Relaxed structures: Ir2Ni2GeSi

In Ir2Ni2GeSi, every Ir atom was replaced by Co, Ru or Pt. Each began in the structure of Ir2Ni2GeSi, and the atoms and the lattice relaxed within its symmetry.

Co2Ni2GeSi (P-6m2), held on the lattice of Ir2Ni2GeSi, spin-polarized, relaxed in PBE (VASP):
{"group": "P-6m2", "cell": {"a": 4.02, "c": 5.488}, "sites": [["Co", "2g", 0, 0, 0.2386], ["Ge", "1d", "1/3", "2/3", 0.5], ["Ni", "1c", "1/3", "2/3", 0], ["Ni", "1f", "2/3", "1/3", 0.5], ["Si", "1e", "2/3", "1/3", 0]]}
